Crystal record: FeNi4Cu3 (P4/mmm)

FeNi4Cu3 was built from FeNi4Zn3 (P4/mmm) by replacing Zn by Cu.

Method
VASP relaxed the cell in PBEsol, with PBE PAW potentials (Fe, Ni, Cu), a 500 eV cutoff, Gaussian smearing of 0.1 eV. A copy was also relaxed with the machine-learned potential MACE-MPA-0.

Computing times, on virtual CPUs of a shared AMD EPYC server
Method | k-points | One run
PBEsol (VASP) | 15×15×3 | not given
MACE-MPA-0 | n/a | under 1 s on 1 CPU
PBEsol+DMFT (w2dynamics) | 16×16×4 | 14 min on 16 CPUs
One run is the wall time to compute the 8-atom cell from scratch, at fixed geometry with those k-points, plus any analysis of its bands, orbitals and charges, which differs between methods. DMFT's k-points and times are for primitive cells, which can have fewer atoms, and one run covers its bands and all the iterations of its loop.

The density of states is a broadened average over interpolated bands, and can be 20% or more from the value at the Fermi level itself. The spins were started parallel, and another order may lie lower.

Structure
The crystal is tetragonal (P4/mmm). Its primitive cell in extended XYZ format, in Å:
8
Lattice="-2.4879 0 0 0 -2.4879 0 0 0 13.9633" pbc="T T T"
Fe 0 0 0
Ni -1.244 -1.244 1.706
Ni -1.244 -1.244 12.257
Ni -1.244 -1.244 5.229
Ni -1.244 -1.244 8.734
Cu 0 0 6.982
Cu 0 0 3.488
Cu 0 0 10.475

Properties
Property | PBEsol | MACE-MPA-0
Formation energy (eV/atom) | 0.015 | 0.009
Spin moment per atom (μB) | 0.47 | n/a
Volume per atom (Å³) | 10.80 | 11.48
Bulk modulus (GPa) | n/a | 156
Density of states at E_F (states/eV per atom) | 0.97 | n/a

It has no band gap in PBEsol, and the states at the Fermi level are mainly Ni d. Dynamical mean-field theory (PBEsol+DMFT in w2dynamics; U = 6.6 eV and J = 0.82 eV on Fe d; U = 8.5 eV and J = 0.93 eV on Ni d) describes the paramagnet at 600 K. Such results depend on U and J. The paramagnet is a bad metal, in which d electrons of Fe scatter too strongly to form quasiparticles, so it has no mass enhancement. It has unscreened d moments of up to 2.1 μB.

Stability
At 0 K, MACE-MPA-0 finds no imaginary vibration at the zone centre.